Relaxed structures: WMoTe4

In WMoTe4, one Mo atom in 4 was replaced by V or Nb. All runs used one cell of 24 atoms, in which the atoms and the lattice relaxed.

WMoTe4 (P-6m2), relaxed in PBE+D3(BJ) (GPAW):
{"group": "P-6m2", "cell": {"a": 3.489, "c": 13.674}, "sites": [["Mo", "1d", "1/3", "2/3", 0.5], ["Te", "2g", 0, 0, 0.3674], ["Te", "2h", "1/3", "2/3", 0.1335], ["W", "1a", 0, 0, 0]]}

Nb substituting for Mo in WMoTe4 (P-6m2), 1 in 4, relaxed in PBE+D3(BJ) (GPAW):
{"group": "P-6m2", "cell": {"a": 7.037, "c": 13.378}, "sites": [["Mo", "3k", 0.5019, 0.0039, 0.5], ["Nb", "1b", 0, 0, 0.5], ["Te", "2g", 0, 0, 0.1351], ["Te", "2h", "1/3", "2/3", 0.3681], ["Te", "6n", 0.0002, 0.5001, 0.1353], ["Te", "6n", 0.3372, 0.1686, 0.3639], ["W", "1c", "1/3", "2/3", 0], ["W", "3j", 0.3338, 0.1669, 0]]}
